Relaxed structures from a DFT study of GaN (P63mc) with Te on 2.08% of the N sites (9.2×10²⁰ cm⁻³); periodic array of neutral dopants, at the undoped r2SCAN lattice

They can include metastable forms, forms that only their symmetry keeps from distorting, and reference structures, such as a clean host or a free molecule. Many lattices were held, and may come from another functional.

A doped cell (48 Ga, 47 N and 1 Te atoms), relaxed in r2SCAN on the undoped crystal's lattice:
96
Lattice="0 0 10.3689 0 11.0292 0 -9.5516 5.5146 0" pbc="T T T"
Ga -4.764 4.589 0.005
Ga 0 7.366 0.005
Ga -4.788 10.103 0.005
Te 0 1.838 1.891
N -1.634 4.69 1.95
N -6.265 7.342 1.95
N -3.184 7.353 1.932
N -1.653 10.027 1.95
N -7.918 10.204 1.95
N -6.368 12.867 1.932
N -3.286 12.856 1.95
N -7.899 15.541 1.95
N -4.755 4.583 1.954
N 0 7.377 1.954
N -4.797 10.098 1.954
Ga -3.17 3.668 2.593
Ga -4.7 6.407 2.597
Ga -1.607 6.512 2.597
Ga -3.244 9.139 2.597
Ga -6.382 9.183 2.593
Ga 0 9.207 2.593
Ga -4.851 11.922 2.597
Ga -7.945 12.027 2.597
Ga -6.307 14.654 2.597
Ga 0 4.108 2.758
Ga -7.586 6.218 2.758
Ga -1.965 11.733 2.758
N -3.182 3.675 4.541
N -4.758 6.426 4.546
N -1.594 6.453 4.546
N -6.37 9.19 4.541
N -3.2 9.18 4.546
N 0 9.194 4.541
N -4.793 11.94 4.546
N -7.958 11.968 4.546
N -6.352 14.694 4.546
N 0 3.739 4.644
N -7.905 6.402 4.644
N -1.646 11.917 4.644
Ga 0 1.838 5.164
Ga -4.773 4.594 5.193
Ga -1.634 4.629 5.214
Ga -6.318 7.372 5.214
Ga -3.184 7.353 5.206
Ga 0 7.356 5.193
Ga -7.918 10.144 5.214
Ga -4.778 10.109 5.193
Ga -1.6 10.057 5.214
Ga -6.368 12.867 5.206
Ga -3.234 12.887 5.214
Ga -7.951 15.572 5.214
N 0 1.838 7.144
N -4.776 4.595 7.142
N -1.627 4.621 7.14
N -6.328 7.371 7.14
N -3.184 7.353 7.148
N 0 7.353 7.142
N -7.924 10.136 7.14
N -4.776 10.11 7.142
N -1.596 10.067 7.14
N -6.368 12.867 7.148
N -3.224 12.885 7.14
N -7.955 15.581 7.14
Ga 0 3.742 7.674
Ga -7.902 6.401 7.674
Ga -1.649 11.915 7.674
Ga -6.353 3.667 7.789
Ga -3.191 3.681 7.799
Ga -4.76 6.425 7.789
Ga -1.593 6.451 7.789
Ga -6.36 9.195 7.799
Ga -3.199 9.182 7.789
Ga 0 9.182 7.799
Ga -4.791 11.94 7.789
Ga -7.959 11.966 7.789
N 0 3.748 9.615
N -7.898 6.398 9.615
N -1.654 11.913 9.615
N -6.352 3.673 9.732
N -3.17 3.668 9.748
N -4.765 6.422 9.732
N -1.587 6.449 9.732
N -6.382 9.183 9.748
N -3.2 9.187 9.732
N 0 9.207 9.748
N -4.787 11.936 9.732
N -7.965 11.964 9.732
Ga 0 1.838 9.81
Ga -7.942 4.596 10.357
Ga -1.583 4.611 10.357
Ga -6.359 7.337 10.357
Ga -3.184 7.353 10.357
Ga -7.969 10.126 10.357
Ga -1.61 10.11 10.357
Ga -6.368 12.867 10.357
Ga -3.193 12.852 10.357
